Monoclinic W3Pt2Si4 from first principles

W3Pt2Si4 was modelled from W3Ge2Si4 (C2/m; itself made from WSi2 by substitution) by replacing Ge by Zr, then replacing Zr by Pt.

Method
Structure relaxed by r2SCAN in the program VASP. Relaxed separately: PBEsol (GPAW) and the machine-learned potential MACE-MPA-0.

Computing times, on virtual CPUs of a shared server
Method | k-points | One run
r2SCAN (VASP) | 7×7×7 | not given
r2SCAN (GPAW) | 7×7×7 | 6.9 min on 8 CPUs
PBEsol (GPAW) | 7×7×7 | 2.2 min on 6 CPUs
TPSS (VASP) | 7×7×7 | not given
MACE-MPA-0 | n/a | under 1 s on 1 CPU
One run is the wall time to compute the 9-atom cell from scratch, at fixed geometry with those k-points, plus any analysis of its bands, orbitals and charges, which differs between methods.

The density of states is a broadened average over interpolated bands, and can be 20% or more from the value at the Fermi level itself.

Properties
Property | Method and value
Formation energy (eV/atom) | r2SCAN gives −0.010, PBEsol gives −0.128, MACE-MPA-0 gives −0.178
Volume per atom (Å³) | r2SCAN gives 14.43, PBEsol gives 14.29, MACE-MPA-0 gives 14.40
Bulk modulus (GPa) | MACE-MPA-0 gives 254
Density of states at E_F (states/eV per atom) | r2SCAN gives 0.45, PBEsol gives 0.48

It has no band gap in r2SCAN, and the states at the Fermi level are mainly W d and Pt d.

Stability
At 0 K, MACE-MPA-0 finds a vibration that is very soft or unstable.

Structure
Monoclinic, C2/m (No. 12), with a = 12.662 Å, b = 4.585 Å, c = 4.557 Å, β = 100.9°
Si 4i (0.5526, 0, 0.275), 4i (0.1112, 0, 0.059)
Pt 4i (0.2232, 0, 0.598)
W 4i (0.3466, 0, 0.170), 2c (0, 0, 1/2)